Monoclinic Y5Ir2O12 from first principles

The starting structure is a calculated one from the Alexandria database (agm005682095).

We optimised the atoms and lattice with plane-wave PBEsol in our DFT code, keeping the symmetry. We then ran the hybrid HSE06 (VASP) on the result. For comparison we relaxed it with the machine-learned potential SevenNet-0 and r2SCAN (our DFT code).

Computing times, on virtual CPUs of a shared AMD EPYC server
Method | k-points | One run
PBEsol (our DFT code) | 6×6×5 | 1.7 min on 2 CPUs
r2SCAN (our DFT code) | 6×6×5 | 2 min on 2 CPUs
HSE06 (our DFT code) | 6×6×5 | 4.5 min on 16 CPUs
HSE06 (VASP) | 4×4×3 | not given
SevenNet-0 | n/a | under 1 s on 1 CPU
One run is the wall time to compute the 19-atom cell from scratch, at fixed geometry with those k-points, plus any analysis of its bands, orbitals and charges, which differs between methods.

PBEsol often misses the gap of magnetic compounds like this one. The density of states is a broadened average over interpolated bands, and can be 20% or more from the value at the Fermi level itself. The spins were started parallel, and another order may lie lower. The k-mesh alone can make changes of about 3% in the density of states, so its trend here is hardly resolved.

Monoclinic, C2/m (No. 12), with a = 12.209 Å, b = 5.954 Å, c = 7.114 Å, β = 107.0°
O 4i (0.0007, 0, 0.324), 4i (0.5003, 0, 0.314), 8j (0.1511, 0.248, 0.072), 8j (0.3325, 0.233, 0.414)
Y 2a (0, 0, 0), 4i (0.3000, 0, 0.139), 4i (0.3066, 0, 0.667)
Ir 4h (0, 0.248, 1/2)

Property | Method and value
Formation energy (eV/atom) | PBEsol gives −2.699, SevenNet-0 gives −2.641
Spin moment per atom (μB) | PBEsol gives 0.03, r2SCAN gives 0.16, HSE06 gives 0.16
Volume per atom (Å³) | PBEsol gives 13.01, SevenNet-0 gives 13.48
Bulk modulus (GPa) | PBEsol gives 161, SevenNet-0 gives 132
Density of states within 0.4 eV of E_F (states/eV per atom) | PBEsol gives 0.40, r2SCAN gives 0.20
Shear modulus (GPa) | PBEsol gives 67, SevenNet-0 gives 51
Debye temperature from elasticity (K) | PBEsol gives 443, SevenNet-0 gives 387

It has no band gap in PBEsol, and the states at the Fermi level are mainly Ir d and O p.

At 0 K, SevenNet-0 finds no imaginary vibration in a supercell of 76 atoms.